Computed properties of W2InC (P63/mmc)

This crystal was derived from V2GaC (P63/mmc) by replacing Ga by In, then replacing V by W.

Method
PBEsol: plane-wave DFT (Quantum ESPRESSO), gave the structure
PET-OMat-S: machine-learned potential, relaxed for itself
MS-PBEl: meta-GGA DFT (VASP), relaxed for itself

Computing times, on virtual CPUs of a shared AMD EPYC server
Method | k-points | One run
PBEsol (Quantum ESPRESSO) | 13×13×3 | 2.9 min on 6 CPUs
MS-PBEl (VASP) | 13×13×3 | not given
r2SCAN (VASP) | 13×13×3 | not given
PET-OMat-S | n/a | under 1 s on 1 CPU
One run is the wall time to compute the 8-atom cell from scratch, at fixed geometry with those k-points, plus any analysis of its bands, orbitals and charges, which differs between methods.

The formation energy's elemental references include diamond-cubic C. MS-PBEl is a meta-GGA “made simple”, meant for molecules on metals. The density of states is a broadened average over interpolated bands, and can be 20% or more from the value at the Fermi level itself.

Structure
The crystal is hexagonal (P63/mmc). Its primitive cell in JSON:
{"lattice_angstrom": [[3.0932, 0.0, 0.0], [-1.5466, 2.6788, 0.0], [0.0, 0.0, 13.8967]], "species": ["C", "C", "W", "W", "W", "W", "In", "In"], "fractional": [[0.0, 0.0, 0.0], [0.0, 0.0, 0.5], [0.3333, 0.6667, 0.5814], [0.6667, 0.3333, 0.4186], [0.6667, 0.3333, 0.0814], [0.3333, 0.6667, 0.9186], [0.3333, 0.6667, 0.25], [0.6667, 0.3333, 0.75]]}

Properties
Formation energy (eV/atom): PBEsol gives 0.175, PET-OMat-S gives 0.183, MS-PBEl gives 0.274
Volume per atom (Å³): PBEsol gives 14.39, PET-OMat-S gives 14.94, MS-PBEl gives 14.57
Bulk modulus (GPa): PET-OMat-S gives 188
Density of states at E_F (states/eV per atom): PBEsol gives 0.63, MS-PBEl gives 0.64

It has no band gap in PBEsol, and the states at the Fermi level are mainly W d.

Stability
At 0 K, PET-OMat-S finds no imaginary vibration in a supercell of 32 atoms. In PBEsol it is unstable against its elements.